Relaxed structures: FeAl2

Films of FeAl2 were cut with (001), (110) or (101) faces. Each has the bulk's composition, and bare surfaces. Indices refer to the conventional cell of the ordered crystal (I4/mmm). On the cubic axes of the simpler crystal in which Al and Fe aren't told apart, (001) is of the type {100}, (110) is of the type {110} and (101) is of the type {310}. The in-plane lattice was held at the bulk's, and all atoms relaxed.

The (001) surface of FeAl2 (I4/mmm), 12.7 Å film, relaxed in PBEsol (VASP) (doubtful):
9
Lattice="2.9708 0 0 0 2.9708 0 0 0 24.0651" pbc="T T F"
Al 0 0 6.525
Fe 1.485 1.485 7.78
Al 0 0 9.092
Al 1.485 1.485 10.75
Fe 0 0 12.033
Al 1.485 1.485 13.315
Al 0 0 14.973
Fe 1.485 1.485 16.285
Al 0 0 17.54

The (110) surface of FeAl2 (I4/mmm), 10.5 Å film, relaxed in PBEsol (VASP) (doubtful):
15
Lattice="4.7303 0.0001 0 -1.8659 3.7643 0 0 0 21.4046" pbc="T T F"
Al 1.184 0.587 6.448
Al 1.68 3.177 6.448
Fe -0.933 1.882 6.566
Fe 0 0 8.614
Al 2.643 1.31 8.604
Al 0.222 2.454 8.604
Al 1.153 0.572 10.702
Fe -0.933 1.882 10.702
Al 1.711 3.193 10.702
Fe 0 0 12.791
Al 2.643 1.31 12.8
Al 0.222 2.454 12.8
Fe -0.933 1.882 14.839
Al 1.184 0.587 14.957
Al 1.68 3.177 14.957

The (101) surface of FeAl2 (I4/mmm), 14.0 Å film, relaxed in PBEsol (VASP) (doubtful):
15
Lattice="4.7303 0.0001 0 -0.9329 2.8205 0 0 0 26.1654" pbc="T T F"
Al 3.629 1.2 6.549
Fe 0.902 0.298 7.504
Al 2.058 2.245 8.414
Al -0.228 1.489 9.294
Fe 1.865 0.617 10.288
Al 3.02 2.564 11.247
Al 0.709 1.799 12.107
Fe 2.799 0.926 13.083
Al 0.159 0.053 14.058
Al 1.645 2.109 14.918
Fe 3.733 1.235 15.877
Al 1.096 0.363 16.871
Al 2.607 2.427 17.752
Fe -0.035 1.553 18.661
Al 1.969 0.651 19.616
